Relaxed structures: Ti2CN

Films of Ti2CN with (11-20) faces were cut to different thicknesses. Each has the bulk's composition, and bare surfaces. Indices refer to the conventional cell of the ordered crystal (R-3m). On the cubic axes of the simpler crystal in which C and N aren't told apart, (11-20) is of the type {110}. The in-plane lattice was held at the bulk's, and all atoms relaxed.

Ti2CN (R-3m), relaxed in LDA (VASP):
{"group": "R-3m", "cell": {"a": 2.983, "c": 14.638}, "sites": [["C", "3a", 0, 0, 0], ["N", "3b", 0, 0, 0.5], ["Ti", "6c", 0, 0, 0.2503]]}

The (11-20) surface of Ti2CN (R-3m), 4.5 Å film, relaxed in LDA (VASP):
12
Lattice="5.1742 -0.0014 0 -1.7184 4.8726 0 0 0 15.9822" pbc="T T F"
C -0.859 2.436 6.44
N 2.587 -0.001 6.569
Ti 0.924 1.193 6.623
Ti 2.531 3.678 6.623
C 0 0 7.991
Ti 3.464 1.235 7.991
N 1.728 2.436 7.991
Ti -0.008 3.636 7.991
N 2.587 -0.001 9.413
Ti 0.924 1.193 9.359
Ti 2.531 3.678 9.359
C -0.859 2.436 9.542

The (11-20) surface of Ti2CN (R-3m), 6.0 Å film, relaxed in LDA (VASP):
16
Lattice="5.1742 -0.0014 0 -1.7184 4.8726 0 0 0 17.4733" pbc="T T F"
C -0.859 2.436 6.482
N 2.587 -0.001 6.577
Ti 0.91 1.208 6.664
Ti 2.546 3.663 6.664
C 0 0 7.942
Ti 3.458 1.226 7.895
Ti -0.002 3.645 7.895
N 1.728 2.436 7.951
N 2.587 -0.001 9.522
C -0.859 2.436 9.531
Ti 0.857 1.208 9.578
Ti 2.599 3.663 9.578
Ti 3.405 1.227 10.809
Ti 0.051 3.644 10.809
N 1.728 2.436 10.896
C 0 0 10.991

The (11-20) surface of Ti2CN (R-3m), 7.5 Å film, relaxed in LDA (VASP):
20
Lattice="5.1742 -0.0014 0 -1.7184 4.8726 0 0 0 18.9643" pbc="T T F"
C -0.859 2.436 6.474
N 2.587 -0.001 6.587
Ti 0.916 1.201 6.651
Ti 2.54 3.671 6.651
C 0 0 7.95
Ti 3.465 1.233 7.941
Ti -0.009 3.638 7.941
N 1.728 2.436 7.955
N 2.587 -0.001 9.482
Ti 0.87 1.217 9.482
C -0.859 2.436 9.482
Ti 2.586 3.654 9.482
C 0 0 11.015
Ti 3.465 1.233 11.024
N 1.728 2.436 11.01
Ti -0.009 3.638 11.024
Ti 0.916 1.201 12.313
Ti 2.54 3.671 12.313
N 2.587 -0.001 12.377
C -0.859 2.436 12.49

The (11-20) surface of Ti2CN (R-3m), 8.9 Å film, relaxed in LDA (VASP):
24
Lattice="5.1742 -0.0014 0 -1.7184 4.8726 0 0 0 20.4554" pbc="T T F"
C -0.859 2.436 6.471
N 2.587 -0.001 6.59
Ti 0.914 1.202 6.638
Ti 2.542 3.67 6.638
C 0 0 7.949
Ti 3.464 1.234 7.932
N 1.728 2.436 7.948
Ti -0.008 3.637 7.932
N 2.587 -0.001 9.495
Ti 0.863 1.215 9.511
C -0.859 2.436 9.486
Ti 2.593 3.656 9.511
Ti 3.452 1.22 10.944
Ti 0.004 3.651 10.944
C 0 0 10.969
N 1.728 2.436 10.96
N 2.587 -0.001 12.508
Ti 0.851 1.201 12.523
C -0.859 2.436 12.507
Ti 2.604 3.671 12.523
Ti 3.401 1.233 13.817
Ti 0.055 3.638 13.817
N 1.728 2.436 13.866
C 0 0 13.985
